Relaxed structures from a DFT study of interstitial Ag in Al2O3 (R-3c)

They can include metastable forms and reference structures, such as a clean host or a free molecule. Learned potentials proposed many of the starting structures, and made any amorphous part.

A periodic cell (AgAl32O48, charge +5), relaxed in HSE06:
81
Lattice="-4.7595 -8.2436 0 -9.5189 0 0 -4.7595 -2.7479 -8.6638" pbc="T T T"
Al -14.271 -8.198 -8.416
Al -7.047 -4.092 -8.423
Al -11.936 -4.029 -8.429
O -8.712 -9.502 -7.551
O -13.583 -6.726 -7.559
O -10.99 -5.517 -7.619
O -6.197 -5.445 -7.553
O -13.531 -4.221 -7.562
O -8.818 -4.151 -7.619
O -11.191 -2.578 -7.554
O -13.31 -9.546 -7.549
O -15.938 -8.347 -7.54
O -11.01 -8.249 -7.539
O -8.743 -6.868 -7.52
O -6.396 -2.573 -7.538
Al -12.017 -6.856 -6.726
Al -6.982 -6.837 -6.733
Al -4.754 -2.807 -6.74
Al -9.523 -2.617 -6.718
Al -9.501 -8.268 -6.469
Ag -9.499 -5.44 -6.314
Al -16.595 -9.636 -6.206
Al -11.952 -9.643 -6.202
Al -14.263 -5.447 -6.231
O -14.985 -9.706 -5.382
O -10.226 -9.561 -5.396
O -7.992 -8.162 -5.405
O -12.589 -8.106 -5.404
O -10.347 -6.979 -5.387
O -15.217 -6.847 -5.385
O -12.578 -5.607 -5.412
O -7.773 -5.585 -5.401
O -10.288 -3.899 -5.43
O -5.475 -3.943 -5.397
O -12.839 -2.702 -5.411
O -8.083 -2.742 -5.399
Al -14.262 -8.222 -4.542
Al -11.93 -4.1 -4.536
Al -7.112 -4.035 -4.525
Al -9.481 -8.241 -4.149
Al -4.731 -2.734 -4.052
Al -11.926 -6.844 -4.018
Al -7.1 -6.84 -3.99
Al -9.485 -2.693 -4
O -13.566 -6.965 -3.266
O -11.134 -5.368 -3.27
O -6.413 -5.322 -3.273
O -3.808 -4.098 -3.266
O -6.393 -2.787 -3.251
O -6.23 -8.246 -3.247
O -8.582 -4.093 -3.239
O -11.157 -2.848 -3.244
O -8.77 -1.212 -3.219
O -10.976 -8.169 -3.147
O -8.73 -6.952 -3.142
O -4.033 -1.283 -3.128
Al -4.756 -5.464 -2.582
Al -9.506 -5.445 -2.374
Al -2.348 -1.374 -2.38
Al -7.139 -1.334 -2.38
Al -14.275 -8.229 -1.915
Al -11.861 -4.098 -1.92
Al -7.159 -4.085 -1.919
Al -9.511 -8.186 -1.718
O -5.548 -6.742 -1.157
O -5.467 -4.178 -1.155
O -12.806 -5.484 -1.123
O -10.235 -4.209 -1.068
O -10.428 -1.35 -1.067
O -7.868 -8.368 -0.988
O -12.648 -8.288 -1.035
O -10.224 -6.698 -1.021
O -8.026 -5.451 -1.033
O -7.837 -2.598 -1.049
O -3.087 -2.64 -1.039
O -5.71 -1.308 -1.034
Al -4.772 -2.684 -0.42
Al -7.156 -6.864 -0.239
Al -11.865 -6.816 -0.242
Al -9.498 -2.728 -0.245
Al -4.792 -5.505 -0.136

A periodic cell (AgAl32O48, charge +4, net moment 1 μB), relaxed in HSE06:
81
Lattice="-4.7595 -8.2436 0 -9.5189 0 0 -4.7595 -2.7479 -8.6638" pbc="T T T"
Al -14.266 -8.205 -8.413
Al -11.923 -4.052 -8.415
Al -7.072 -4.087 -8.411
O -13.309 -9.553 -7.555
O -8.706 -9.526 -7.551
O -15.933 -8.355 -7.554
O -8.733 -6.953 -7.61
O -13.577 -6.728 -7.56
O -10.98 -5.51 -7.58
O -6.201 -5.449 -7.558
O -13.531 -4.225 -7.557
O -8.8 -4.149 -7.613
O -11.19 -2.58 -7.559
O -11.02 -8.259 -7.544
O -6.395 -2.574 -7.54
Al -7.018 -6.843 -6.762
Al -12.002 -6.848 -6.724
Al -4.754 -2.804 -6.736
Al -9.522 -2.637 -6.713
Al -9.499 -8.254 -6.485
Ag -9.509 -5.416 -6.251
Al -16.594 -9.636 -6.213
Al -11.953 -9.637 -6.209
Al -14.27 -5.456 -6.232
O -14.984 -9.661 -5.396
O -10.227 -9.572 -5.405
O -7.995 -8.16 -5.416
O -12.597 -8.107 -5.408
O -10.355 -7.014 -5.37
O -15.223 -6.847 -5.4
O -12.579 -5.602 -5.409
O -7.775 -5.593 -5.395
O -5.479 -3.948 -5.397
O -10.333 -3.782 -5.378
O -12.848 -2.694 -5.405
O -8.078 -2.736 -5.399
Al -14.265 -8.21 -4.553
Al -11.928 -4.082 -4.535
Al -7.121 -4.041 -4.529
Al -9.497 -8.235 -4.16
Al -4.735 -2.729 -4.053
Al -11.911 -6.847 -4.033
Al -7.104 -6.832 -4.012
Al -9.512 -2.691 -4.012
O -13.559 -6.967 -3.278
O -11.125 -5.361 -3.28
O -6.407 -5.323 -3.27
O -3.81 -4.094 -3.269
O -6.397 -2.79 -3.255
O -6.231 -8.233 -3.247
O -8.734 -6.948 -3.154
O -8.584 -4.092 -3.24
O -11.171 -2.825 -3.209
O -8.777 -1.216 -3.22
O -10.982 -8.18 -3.135
O -4.039 -1.274 -3.132
Al -4.748 -5.467 -2.58
Al -9.503 -5.447 -2.377
Al -2.356 -1.357 -2.365
Al -7.144 -1.345 -2.371
Al -14.272 -8.23 -1.918
Al -11.862 -4.086 -1.919
Al -7.148 -4.085 -1.918
Al -9.512 -8.207 -1.716
O -5.528 -6.736 -1.153
O -12.788 -5.51 -1.168
O -5.461 -4.176 -1.156
O -10.233 -4.213 -1.066
O -7.843 -2.604 -1.05
O -10.429 -1.341 -1.057
O -7.856 -8.354 -1.008
O -12.644 -8.304 -1.034
O -10.217 -6.707 -1.026
O -8.023 -5.451 -1.037
O -3.092 -2.636 -1.029
O -5.703 -1.333 -1.021
Al -4.76 -2.705 -0.331
Al -7.14 -6.858 -0.239
Al -11.861 -6.828 -0.248
Al -9.504 -2.725 -0.243
Al -4.749 -5.488 -0.138

A periodic cell (AgAl32O48, charge +3, net moment 2 μB), relaxed in HSE06:
81
Lattice="-4.7595 -8.2436 0 -9.5189 0 0 -4.7595 -2.7479 -8.6638" pbc="T T T"
Al -14.273 -8.202 -8.406
Al -11.926 -4.074 -8.418
Al -7.099 -4.086 -8.411
O -11.04 -5.518 -7.656
O -8.798 -4.112 -7.659
O -13.313 -9.553 -7.56
O -15.942 -8.341 -7.55
O -8.754 -6.932 -7.58
O -13.578 -6.725 -7.57
O -6.201 -5.448 -7.564
O -13.542 -4.22 -7.563
O -11.199 -2.578 -7.563
O -8.71 -9.518 -7.547
O -11.024 -8.266 -7.548
O -6.398 -2.575 -7.546
Al -11.982 -6.823 -6.75
Al -7.03 -6.821 -6.731
Al -4.758 -2.799 -6.734
Al -9.521 -2.665 -6.725
Al -9.511 -8.241 -6.473
Al -16.59 -9.63 -6.212
Al -11.959 -9.637 -6.214
Al -14.265 -5.465 -6.235
Ag -9.51 -5.403 -6.186
O -14.98 -9.657 -5.402
O -10.227 -9.598 -5.411
O -7.998 -8.169 -5.411
O -12.609 -8.113 -5.421
O -15.179 -6.868 -5.405
O -12.573 -5.6 -5.416
O -7.677 -5.621 -5.356
O -5.463 -3.954 -5.396
O -10.335 -3.776 -5.368
O -12.842 -2.693 -5.406
O -8.071 -2.745 -5.403
O -10.392 -7.076 -5.336
Al -14.255 -8.215 -4.561
Al -11.918 -4.082 -4.54
Al -7.112 -4.067 -4.539
Al -9.502 -8.232 -4.155
Al -11.895 -6.862 -4.056
Al -4.735 -2.731 -4.058
Al -7.09 -6.813 -4.016
Al -9.514 -2.696 -4.029
O -13.543 -6.967 -3.274
O -11.126 -5.365 -3.28
O -3.803 -4.093 -3.271
O -6.395 -2.796 -3.261
O -6.226 -8.226 -3.249
O -8.733 -6.947 -3.151
O -6.386 -5.322 -3.238
O -8.582 -4.099 -3.248
O -11.17 -2.818 -3.201
O -8.778 -1.217 -3.229
O -10.984 -8.191 -3.12
O -4.039 -1.276 -3.137
Al -4.73 -5.467 -2.566
Al -9.503 -5.446 -2.379
Al -7.148 -1.353 -2.37
Al -2.36 -1.349 -2.363
Al -14.273 -8.228 -1.923
Al -11.868 -4.074 -1.916
Al -7.138 -4.082 -1.919
Al -9.517 -8.211 -1.712
O -12.786 -5.503 -1.16
O -5.45 -4.17 -1.151
O -5.516 -6.732 -1.143
O -10.238 -4.213 -1.068
O -7.873 -2.6 -1.088
O -10.436 -1.337 -1.06
O -12.651 -8.303 -1.032
O -7.845 -8.338 -1.036
O -10.221 -6.707 -1.022
O -8.023 -5.447 -1.036
O -3.106 -2.634 -1.026
O -5.713 -1.334 -1.033
Al -4.781 -2.691 -0.263
Al -7.137 -6.855 -0.241
Al -11.867 -6.831 -0.24
Al -9.513 -2.721 -0.247
Al -4.745 -5.472 -0.123

A periodic cell (AgAl32O48, charge +2, net moment 1 μB), relaxed in HSE06:
81
Lattice="-4.7595 -8.2436 0 -9.5189 0 0 -4.7595 -2.7479 -8.6638" pbc="T T T"
Al -14.273 -8.208 -8.401
Al -11.912 -4.091 -8.404
Al -7.12 -4.084 -8.404
O -8.778 -4.114 -7.669
O -13.314 -9.562 -7.568
O -8.71 -9.532 -7.557
O -15.943 -8.337 -7.563
O -11.032 -8.277 -7.557
O -8.74 -6.982 -7.649
O -13.571 -6.728 -7.571
O -11.034 -5.515 -7.626
O -6.199 -5.45 -7.569
O -13.54 -4.221 -7.559
O -11.201 -2.574 -7.574
O -6.397 -2.577 -7.553
Al -11.965 -6.817 -6.75
Al -7.062 -6.813 -6.749
Al -4.761 -2.793 -6.732
Al -9.52 -2.711 -6.723
Al -9.504 -8.226 -6.493
Al -16.573 -9.633 -6.21
Al -11.965 -9.634 -6.222
Al -14.266 -5.469 -6.237
Ag -9.529 -5.402 -6.038
O -14.967 -9.587 -5.418
O -10.228 -9.616 -5.424
O -7.998 -8.171 -5.42
O -12.614 -8.111 -5.425
O -15.176 -6.858 -5.409
O -12.574 -5.599 -5.412
O -5.467 -3.96 -5.397
O -10.392 -3.646 -5.352
O -12.859 -2.681 -5.406
O -8.066 -2.738 -5.4
O -10.409 -7.142 -5.333
O -7.66 -5.631 -5.349
Al -14.251 -8.194 -4.568
Al -11.907 -4.061 -4.553
Al -7.123 -4.069 -4.543
Al -9.509 -8.243 -4.162
Al -11.886 -6.865 -4.064
Al -4.74 -2.733 -4.065
Al -7.087 -6.813 -4.027
Al -9.543 -2.676 -4.048
O -13.539 -6.965 -3.28
O -11.119 -5.363 -3.289
O -8.585 -4.092 -3.252
O -3.801 -4.09 -3.28
O -6.397 -2.798 -3.261
O -6.225 -8.219 -3.246
O -8.737 -6.947 -3.165
O -6.384 -5.323 -3.235
O -11.179 -2.802 -3.169
O -8.779 -1.215 -3.226
O -10.986 -8.2 -3.11
O -4.042 -1.278 -3.138
Al -4.725 -5.462 -2.569
Al -9.5 -5.446 -2.385
Al -7.15 -1.36 -2.359
Al -2.364 -1.341 -2.35
Al -14.271 -8.232 -1.926
Al -11.87 -4.066 -1.917
Al -7.129 -4.082 -1.917
Al -9.521 -8.23 -1.705
O -12.776 -5.523 -1.193
O -5.447 -4.17 -1.151
O -7.837 -8.325 -1.058
O -5.51 -6.735 -1.148
O -10.237 -4.217 -1.068
O -7.878 -2.607 -1.087
O -10.435 -1.331 -1.052
O -12.65 -8.312 -1.033
O -10.218 -6.713 -1.028
O -8.023 -5.449 -1.042
O -3.107 -2.635 -1.023
O -5.71 -1.355 -1.021
Al -7.131 -6.854 -0.24
Al -11.865 -6.838 -0.239
Al -9.518 -2.721 -0.244
Al -4.762 -2.706 -0.167
Al -4.726 -5.473 -0.136

A periodic cell (AgAl32O48, charge +1), relaxed in HSE06:
81
Lattice="-4.7595 -8.2436 0 -9.5189 0 0 -4.7595 -2.7479 -8.6638" pbc="T T T"
Al -14.271 -8.206 -8.395
Al -11.908 -4.105 -8.409
Al -7.134 -4.089 -8.407
O -11.069 -5.521 -7.685
O -8.77 -4.116 -7.686
O -13.32 -9.571 -7.575
O -8.712 -9.52 -7.559
O -15.951 -8.324 -7.566
O -11.037 -8.286 -7.567
O -8.764 -6.957 -7.629
O -13.557 -6.727 -7.581
O -6.182 -5.453 -7.592
O -13.542 -4.213 -7.567
O -11.205 -2.566 -7.587
O -6.399 -2.582 -7.56
Al -11.927 -6.783 -6.759
Al -7.078 -6.785 -6.748
Al -9.516 -2.771 -6.742
Al -4.763 -2.786 -6.733
Al -9.512 -8.201 -6.49
Al -16.563 -9.632 -6.211
Al -11.975 -9.629 -6.229
Al -14.267 -5.481 -6.244
Ag -9.534 -5.385 -5.694
O -14.968 -9.579 -5.415
O -10.23 -9.638 -5.434
O -8.004 -8.171 -5.42
O -12.633 -8.124 -5.43
O -15.122 -6.89 -5.423
O -12.584 -5.6 -5.411
O -7.513 -5.636 -5.374
O -5.45 -3.959 -5.401
O -10.446 -3.597 -5.375
O -12.863 -2.673 -5.408
O -8.07 -2.739 -5.403
O -10.477 -7.217 -5.336
Al -14.241 -8.202 -4.571
Al -11.921 -4.067 -4.563
Al -7.117 -4.084 -4.566
Al -9.515 -8.241 -4.165
Al -11.89 -6.879 -4.079
Al -7.061 -6.804 -4.051
Al -9.55 -2.669 -4.068
Al -4.745 -2.73 -4.074
O -13.534 -6.963 -3.271
O -11.132 -5.367 -3.281
O -8.586 -4.091 -3.26
O -3.801 -4.086 -3.282
O -6.397 -2.8 -3.269
O -6.223 -8.216 -3.247
O -8.733 -6.94 -3.182
O -6.375 -5.323 -3.218
O -11.178 -2.8 -3.165
O -8.779 -1.214 -3.231
O -10.986 -8.204 -3.101
O -4.043 -1.277 -3.144
Al -4.72 -5.456 -2.558
Al -9.498 -5.447 -2.392
Al -7.149 -1.365 -2.358
Al -2.367 -1.339 -2.349
Al -14.271 -8.23 -1.931
Al -11.872 -4.057 -1.914
Al -7.119 -4.08 -1.92
Al -9.526 -8.241 -1.7
O -12.775 -5.516 -1.185
O -5.439 -4.171 -1.153
O -7.832 -8.315 -1.077
O -5.503 -6.736 -1.143
O -10.235 -4.22 -1.074
O -7.899 -2.603 -1.12
O -10.436 -1.327 -1.058
O -12.654 -8.309 -1.036
O -10.217 -6.713 -1.031
O -8.023 -5.449 -1.048
O -3.111 -2.635 -1.02
O -5.714 -1.359 -1.027
Al -7.13 -6.852 -0.241
Al -11.866 -6.838 -0.238
Al -9.517 -2.72 -0.249
Al -4.728 -5.463 -0.129
Al -4.774 -2.704 -0.072

A periodic cell (AgAl32O48, net moment 1 μB), relaxed in HSE06:
81
Lattice="-4.7595 -8.2436 0 -9.5189 0 0 -4.7595 -2.7479 -8.6638" pbc="T T T"
Al -14.287 -8.246 -8.427
Al -11.879 -4.12 -8.431
Al -7.121 -4.092 -8.388
Al -9.519 -8.236 -8.29
O -6.231 -5.627 -7.754
O -13.544 -4.225 -7.661
O -6.446 -2.513 -7.673
O -13.384 -9.586 -7.57
O -15.933 -8.375 -7.571
O -13.514 -6.751 -7.637
O -10.957 -5.473 -7.573
O -11.181 -2.642 -7.562
O -8.591 -9.618 -7.523
O -11.18 -8.31 -7.545
O -8.791 -6.74 -7.539
O -8.768 -4.21 -7.542
Al -4.808 -2.739 -6.761
Al -7.147 -6.897 -6.732
Al -11.888 -6.837 -6.724
Al -9.534 -2.717 -6.734
Al -14.322 -5.517 -6.573
Al -11.911 -9.57 -6.279
Al -16.681 -9.628 -6.222
Al -9.522 -5.481 -6.234
O -5.878 -4.005 -6.026
O -15.2 -6.947 -5.5
O -15.038 -9.728 -5.4
O -10.264 -9.73 -5.392
O -12.637 -8.105 -5.4
O -7.887 -8.136 -5.39
O -10.434 -6.865 -5.406
O -12.558 -5.592 -5.45
O -7.877 -5.628 -5.385
O -10.235 -3.992 -5.399
O -12.855 -2.763 -5.38
O -8.116 -2.654 -5.425
Al -7.21 -4.019 -4.722
Al -14.286 -8.259 -4.574
Al -9.54 -8.228 -4.566
Al -11.862 -4.088 -4.531
Ag -5.027 -5.065 -4.358
Al -11.882 -6.862 -4.081
Al -9.521 -2.716 -4.079
Al -7.196 -6.885 -4.035
Al -4.734 -2.646 -3.97
O -8.577 -4.109 -3.284
O -10.978 -8.241 -3.241
O -6.201 -8.237 -3.248
O -13.511 -6.983 -3.181
O -8.839 -6.973 -3.242
O -11.167 -5.37 -3.245
O -11.12 -2.814 -3.222
O -6.43 -2.825 -3.222
O -8.787 -1.241 -3.241
O -4.012 -1.197 -3.22
O -3.701 -3.964 -3.025
O -6.533 -5.612 -2.901
Al -9.514 -5.479 -2.42
Al -7.143 -1.352 -2.396
Al -2.365 -1.346 -2.378
Al -4.721 -5.539 -2.123
Al -14.261 -8.238 -1.915
Al -9.522 -8.217 -1.906
Al -11.863 -4.084 -1.85
Al -7.133 -4.136 -1.936
O -12.61 -8.351 -1.071
O -7.866 -8.32 -1.094
O -10.262 -6.753 -1.072
O -10.216 -4.24 -1.125
O -7.849 -2.633 -1.109
O -5.665 -1.361 -1.066
O -10.433 -1.346 -1.092
O -5.415 -6.784 -0.966
O -12.786 -5.475 -0.985
O -8.103 -5.472 -1.04
O -5.483 -4.229 -1.012
O -3.092 -2.578 -1.037
Al -9.505 -2.742 -0.377
Al -7.15 -6.838 -0.262
Al -11.885 -6.879 -0.201
Al -4.739 -2.726 -0.214

A periodic cell (AgAl32O48, charge -1), relaxed in HSE06:
81
Lattice="-4.7595 -8.2436 0 -9.5189 0 0 -4.7595 -2.7479 -8.6638" pbc="T T T"
Al -14.29 -8.243 -8.435
Al -11.883 -4.126 -8.407
Al -9.53 -8.239 -8.296
Al -7.022 -4.092 -8.188
O -15.748 -5.819 -7.849
O -11.193 -10.594 -7.73
O -13.405 -9.569 -7.571
O -15.93 -8.415 -7.556
O -13.506 -6.758 -7.625
O -13.55 -4.237 -7.634
O -8.601 -9.628 -7.51
O -11.19 -8.24 -7.549
O -8.8 -6.749 -7.535
O -10.951 -5.459 -7.55
O -8.76 -4.208 -7.523
O -11.185 -2.653 -7.544
Al -7.167 -6.952 -6.729
Al -11.897 -6.808 -6.704
Al -4.851 -2.758 -6.738
Al -9.533 -2.708 -6.725
Al -14.4 -5.534 -6.609
O -6.174 -4.069 -6.465
Al -11.918 -9.526 -6.321
Al -16.686 -9.653 -6.207
Al -9.531 -5.494 -6.225
O -15.22 -6.975 -5.477
O -15.035 -9.733 -5.381
O -10.284 -9.745 -5.403
O -7.888 -8.162 -5.381
O -12.641 -8.101 -5.39
O -10.423 -6.883 -5.393
O -7.897 -5.67 -5.393
O -12.525 -5.604 -5.404
O -10.224 -3.993 -5.382
O -12.832 -2.757 -5.365
O -8.109 -2.625 -5.431
Al -7.16 -4.036 -4.903
Al -14.282 -8.264 -4.556
Al -9.534 -8.252 -4.553
Ag -5.074 -5.007 -4.46
Al -11.867 -4.09 -4.513
Al -11.875 -6.85 -4.076
Al -9.501 -2.725 -4.065
Al -7.17 -6.879 -4.022
Al -4.788 -2.686 -3.963
O -8.536 -4.112 -3.306
O -10.976 -8.225 -3.228
O -6.199 -8.249 -3.222
O -13.518 -6.954 -3.19
O -8.819 -6.977 -3.24
O -11.141 -5.374 -3.24
O -11.116 -2.815 -3.197
O -8.786 -1.233 -3.219
O -4.027 -1.221 -3.215
O -6.398 -2.752 -3.1
O -3.702 -4.031 -3.012
O -6.464 -5.628 -2.876
Al -9.489 -5.472 -2.438
Al -7.14 -1.322 -2.358
Al -2.383 -1.347 -2.315
Al -4.694 -5.512 -2.145
Al -7.1 -4.106 -1.983
Al -14.271 -8.227 -1.9
Al -9.516 -8.214 -1.895
Al -11.857 -4.081 -1.835
O -10.188 -4.257 -1.162
O -12.616 -8.342 -1.057
O -7.869 -8.294 -1.11
O -10.26 -6.752 -1.066
O -8.095 -5.448 -1.061
O -7.849 -2.626 -1.082
O -5.388 -6.759 -0.974
O -12.766 -5.476 -0.971
O -5.464 -4.212 -1.009
O -3.089 -2.575 -1.033
O -10.428 -1.336 -1.037
O -5.66 -1.326 -1.015
Al -9.501 -2.769 -0.392
Al -7.151 -6.807 -0.325
Al -11.884 -6.882 -0.184
Al -4.717 -2.709 -0.209

A periodic cell (AgAl32O48, charge -2, net moment 1 μB), relaxed in HSE06:
81
Lattice="-4.7595 -8.2436 0 -9.5189 0 0 -4.7595 -2.7479 -8.6638" pbc="T T T"
Al -14.297 -8.239 -8.431
Al -11.89 -4.129 -8.395
Al -9.546 -8.242 -8.305
Al -7.053 -4.069 -8.227
O -6.282 -5.852 -7.881
O -11.187 -10.558 -7.741
O -13.577 -4.221 -7.691
O -13.412 -9.564 -7.567
O -15.943 -8.431 -7.563
O -13.522 -6.756 -7.636
O -10.951 -5.46 -7.552
O -8.612 -9.635 -7.519
O -11.205 -8.214 -7.55
O -8.813 -6.754 -7.545
O -8.774 -4.207 -7.529
O -11.194 -2.66 -7.527
Al -7.203 -6.985 -6.721
Al -11.921 -6.783 -6.678
Al -14.5 -5.526 -6.673
Al -4.859 -2.777 -6.735
Al -9.53 -2.711 -6.714
O -6.234 -4.059 -6.551
Al -11.916 -9.51 -6.324
Al -16.691 -9.665 -6.199
Al -9.545 -5.505 -6.21
O -15.028 -9.746 -5.375
O -10.298 -9.748 -5.404
O -7.938 -8.206 -5.391
O -12.647 -8.084 -5.39
O -15.354 -7.095 -5.443
O -10.364 -6.932 -5.389
O -7.906 -5.673 -5.396
O -10.183 -3.978 -5.369
O -12.834 -2.764 -5.365
O -8.089 -2.619 -5.431
O -12.274 -5.583 -5.339
Al -7.102 -4.052 -4.969
Al -14.289 -8.251 -4.559
Al -9.53 -8.278 -4.542
Ag -4.971 -5.008 -4.537
Al -11.833 -4.07 -4.498
Al -11.838 -6.824 -4.061
Al -9.467 -2.726 -4.066
Al -7.151 -6.883 -4.04
Al -4.848 -2.699 -3.951
O -8.529 -4.099 -3.281
O -6.206 -8.261 -3.197
O -10.97 -8.213 -3.211
O -13.508 -6.962 -3.178
O -8.797 -6.984 -3.222
O -11.108 -5.369 -3.176
O -11.102 -2.815 -3.198
O -8.782 -1.228 -3.214
O -4.035 -1.233 -3.207
O -3.696 -4.039 -3.013
O -6.368 -2.696 -3.002
O -6.448 -5.617 -2.912
Al -9.458 -5.468 -2.426
Al -2.39 -1.36 -2.327
Al -7.148 -1.29 -2.332
Al -4.706 -5.501 -2.179
Al -7.087 -4.089 -2.011
Al -14.283 -8.218 -1.904
Al -9.513 -8.212 -1.886
Al -11.852 -4.1 -1.83
O -10.179 -4.256 -1.153
O -12.623 -8.33 -1.056
O -7.869 -8.305 -1.089
O -8.086 -5.446 -1.069
O -7.85 -2.619 -1.074
O -3.105 -2.577 -1.05
O -10.253 -6.756 -1.046
O -5.401 -6.747 -0.989
O -12.775 -5.479 -0.972
O -5.466 -4.214 -1.012
O -10.441 -1.339 -1.044
O -5.659 -1.298 -0.98
Al -9.498 -2.762 -0.408
Al -7.152 -6.791 -0.327
Al -11.892 -6.881 -0.177
Al -4.729 -2.709 -0.205

A periodic cell (AgAl32O48, charge -3), relaxed in HSE06:
81
Lattice="-4.7595 -8.2436 0 -9.5189 0 0 -4.7595 -2.7479 -8.6638" pbc="T T T"
Al -14.315 -8.237 -8.361
Al -11.889 -4.117 -8.429
Al -9.475 -8.268 -8.274
Al -7.025 -4.062 -8.163
O -11.233 -10.577 -7.783
O -6.217 -5.765 -7.846
O -13.483 -6.705 -7.658
O -15.965 -8.406 -7.579
O -11.178 -8.235 -7.616
O -8.793 -6.751 -7.583
O -10.97 -5.462 -7.579
O -13.556 -4.205 -7.64
O -8.797 -4.183 -7.582
O -11.175 -2.657 -7.564
O -13.466 -9.557 -7.496
O -8.574 -9.642 -7.463
Al -7.157 -6.901 -6.687
Al -11.904 -6.836 -6.734
Al -9.548 -2.708 -6.716
Al -14.332 -5.501 -6.553
Al -4.854 -2.804 -6.623
Al -11.934 -9.553 -6.383
O -6.268 -4.043 -6.434
Al -9.6 -5.49 -6.286
Al -16.664 -9.601 -6.206
O -15.065 -7.012 -5.71
O -8.033 -5.656 -5.529
O -15.026 -9.72 -5.368
O -10.286 -9.69 -5.438
O -12.614 -8.117 -5.414
O -7.85 -8.125 -5.39
O -10.431 -6.894 -5.427
O -12.525 -5.622 -5.437
O -10.252 -3.993 -5.397
O -8.13 -2.653 -5.411
O -12.713 -2.683 -5.338
Al -7.281 -4.144 -4.9
Al -14.288 -8.217 -4.605
Al -9.478 -8.23 -4.58
Al -11.911 -4.102 -4.534
Ag -5.274 -5.067 -4.363
Al -11.857 -6.863 -4.11
Al -9.515 -2.717 -4.069
Al -4.753 -2.723 -4.015
Al -7.101 -6.688 -3.789
O -11.144 -5.382 -3.265
O -8.57 -4.129 -3.272
O -10.955 -8.232 -3.249
O -6.159 -8.239 -3.233
O -13.473 -6.984 -3.207
O -8.834 -6.942 -3.237
O -11.112 -2.809 -3.194
O -8.757 -1.247 -3.229
O -4.018 -1.218 -3.239
O -3.691 -4.054 -3.053
O -6.379 -2.787 -3.118
Al -9.542 -5.466 -2.374
Al -7.102 -1.35 -2.389
Al -2.368 -1.33 -2.335
O -6.605 -5.896 -2.23
Al -4.695 -5.56 -2.132
Al -7.114 -4.128 -1.95
Al -14.207 -8.272 -1.919
Al -9.516 -8.208 -1.916
Al -11.88 -4.059 -1.854
O -7.858 -8.263 -1.159
O -10.257 -4.23 -1.156
O -12.564 -8.372 -1.077
O -10.292 -6.77 -1.073
O -7.852 -2.624 -1.093
O -3.092 -2.555 -1.064
O -10.414 -1.339 -1.06
O -12.735 -5.461 -0.988
O -5.433 -4.197 -1.02
O -5.646 -1.341 -1.047
O -5.149 -6.866 -0.873
O -8.262 -5.39 -0.942
Al -7.03 -6.732 -0.538
Al -9.517 -2.777 -0.369
Al -11.893 -6.888 -0.184
Al -4.699 -2.711 -0.235

A periodic cell (AgAl32O48, charge +5), relaxed in DD-RSH-CAM:
81
Lattice="-4.7595 -8.2436 0 -9.5189 0 0 -4.7595 -2.7479 -8.6638" pbc="T T T"
Al -14.267 -8.198 -8.414
Al -7.045 -4.094 -8.427
Al -11.942 -4.025 -8.429
O -13.577 -6.723 -7.559
O -10.976 -5.511 -7.602
O -6.195 -5.447 -7.553
O -13.536 -4.218 -7.558
O -8.825 -4.165 -7.602
O -11.194 -2.573 -7.551
O -13.305 -9.55 -7.549
O -8.717 -9.496 -7.546
O -15.937 -8.348 -7.54
O -11.004 -8.246 -7.536
O -8.749 -6.863 -7.497
O -6.4 -2.576 -7.538
Al -12.015 -6.856 -6.721
Al -6.981 -6.84 -6.733
Al -4.758 -2.802 -6.737
Al -9.524 -2.614 -6.711
Al -9.504 -8.269 -6.47
Ag -9.495 -5.435 -6.326
Al -16.601 -9.636 -6.204
Al -11.951 -9.639 -6.202
Al -14.264 -5.449 -6.233
O -14.988 -9.714 -5.383
O -10.225 -9.554 -5.399
O -8.004 -8.163 -5.406
O -12.591 -8.102 -5.406
O -10.329 -6.969 -5.397
O -15.226 -6.848 -5.387
O -12.576 -5.609 -5.411
O -7.792 -5.58 -5.409
O -10.275 -3.921 -5.441
O -5.473 -3.939 -5.399
O -12.839 -2.707 -5.41
O -8.083 -2.737 -5.394
Al -14.266 -8.222 -4.548
Al -11.923 -4.103 -4.536
Al -7.112 -4.037 -4.528
Al -9.485 -8.238 -4.146
Al -4.728 -2.734 -4.055
Al -11.926 -6.849 -4.019
Al -7.1 -6.835 -3.99
Al -9.484 -2.69 -3.996
O -13.567 -6.967 -3.27
O -11.139 -5.37 -3.268
O -6.411 -5.32 -3.273
O -3.805 -4.099 -3.271
O -6.392 -2.795 -3.253
O -6.226 -8.24 -3.248
O -8.577 -4.09 -3.237
O -11.157 -2.851 -3.244
O -8.773 -1.208 -3.22
O -10.976 -8.173 -3.148
O -8.734 -6.95 -3.145
O -4.032 -1.279 -3.133
Al -4.753 -5.464 -2.587
Al -9.507 -5.442 -2.373
Al -2.347 -1.371 -2.386
Al -7.14 -1.338 -2.384
Al -14.273 -8.232 -1.914
Al -11.859 -4.101 -1.918
Al -7.163 -4.086 -1.915
Al -9.51 -8.184 -1.717
O -5.544 -6.742 -1.155
O -5.467 -4.183 -1.152
O -12.81 -5.482 -1.121
O -10.232 -4.211 -1.066
O -7.835 -2.594 -1.05
O -10.433 -1.354 -1.067
O -7.87 -8.372 -0.988
O -12.642 -8.288 -1.033
O -10.221 -6.698 -1.018
O -8.027 -5.457 -1.032
O -3.091 -2.637 -1.043
O -5.712 -1.305 -1.033
Al -4.777 -2.684 -0.436
Al -7.156 -6.874 -0.242
Al -11.863 -6.81 -0.242
Al -9.493 -2.729 -0.244
Al -4.793 -5.51 -0.136
